NbReS2Se2 (R3m)

This crystal was modelled from MoReS2Se2 (R3m; itself made from MoS2 by substitution) by replacing Mo by W, then replacing W by Nb.

We optimised the atoms and lattice with plane-wave PBE+D3(BJ) in VASP, keeping the symmetry.

Computing times, on virtual CPUs of a shared server
Method | k-points | One run
PBE+D3(BJ) (VASP) | 13×13×13 | 4.9 min on 2 CPUs
r2SCAN (VASP) | 13×13×13 | 3.2 min on 8 CPUs
One run is the wall time to compute the 6-atom cell from scratch, at fixed geometry with those k-points, plus any analysis of its bands, orbitals and charges, which differs between methods.

A machine-learned potential finds that this structure, once disturbed, distorts and gains at least 20 meV per atom. The density of states is a broadened average over interpolated bands, and can be 20% or more from the value at the Fermi level itself. The formation energy's elemental references include the S8 molecule.

Method | Formation energy (eV/atom) | Volume per atom (Å³) | Density of states at E_F (states/eV per atom)
PBE+D3(BJ) | −0.664 | 18.56 | 0.58

It has no band gap in PBE+D3(BJ), and the states at the Fermi level are mainly Re d and Nb d. Local-orbital optB88-vdW in the program CP2K disagrees on the volume per atom, giving 20.00 Å³.

data_NbReS2Se2
_symmetry_space_group_name_H-M 'R3m'
_symmetry_Int_Tables_number 160
_cell_length_a 3.314
_cell_length_b 3.314
_cell_length_c 35.121
_cell_angle_alpha 90
_cell_angle_beta 90
_cell_angle_gamma 120
loop_
_atom_site_label
_atom_site_fract_x
_atom_site_fract_y
_atom_site_fract_z
S1 0 0 0.2924
S2 0 0 0.7859
Se1 0 0 0.3804
Se2 0 0 0.879
Nb1 0 0 0.4964
Re1 0 0 0.9999